Fe4NiGa5 (P4/mmm)

This crystal was built from Fe4CoAl5 (P4/mmm) by replacing Al by Ga, then replacing Co by Ni.

Method
We optimised the atoms and lattice with plane-wave PBEsol in GPAW, keeping the symmetry. We then ran r2SCAN (VASP) on the result.

Computing times, on virtual CPUs of a shared Intel Xeon server
Method | k-points | One run
PBEsol (GPAW) | 12×12×3 | 3.9 min on 8 CPUs
r2SCAN (VASP) | 12×12×3 | not given
v2-sregTM (VASP) | 12×12×3 | not given
PBEsol+DMFT (w2dynamics) | 12×12×2 | not given
One run is the wall time to compute the 10-atom cell from scratch, at fixed geometry with those k-points, plus any analysis of its bands, orbitals and charges, which differs between methods. DMFT's k-points and times are for primitive cells, which can have fewer atoms, and one run covers its bands and all the iterations of its loop.

The density of states is a broadened average over interpolated bands, and can be 20% or more from the value at the Fermi level itself. The spins were started parallel, and another order may lie lower.

Structure
The crystal is tetragonal (P4/mmm). Its primitive cell in POSCAR format:
Fe4NiGa5
1.0
-2.8843 0 0
0 -2.8843 0
0 0 14.228
Ga Fe Ni
5 4 1
Direct
0.5 0.5 0.5
0.5 0.5 0.1019
0.5 0.5 0.8981
0.5 0.5 0.2988
0.5 0.5 0.7012
0 0 0.199
0 0 0.801
0 0 0.4002
0 0 0.5998
0 0 0

Properties
Formation energy (eV/atom): PBEsol gives −0.185
Spin moment per atom (μB): PBEsol gives 0.23, r2SCAN gives 0.82
Volume per atom (Å³): PBEsol gives 11.84
Density of states at E_F (states/eV per atom): PBEsol gives 0.93, r2SCAN gives 0.81

It has no band gap in PBEsol, and the states at the Fermi level are mainly Fe d. The machine-learned potential MACE-MPA-0 has no result, as it relaxes the crystal to another structure. Dynamical mean-field theory (PBEsol+DMFT in w2dynamics; U = 6.6 eV and J = 0.82 eV on Fe d; U = 8.5 eV and J = 0.93 eV on Ni d) describes the paramagnet at 600 K. Such results depend on U and J. The paramagnet is a Fermi liquid. It has a mass enhancement of 1.8 and unscreened d moments of up to 0.8 μB.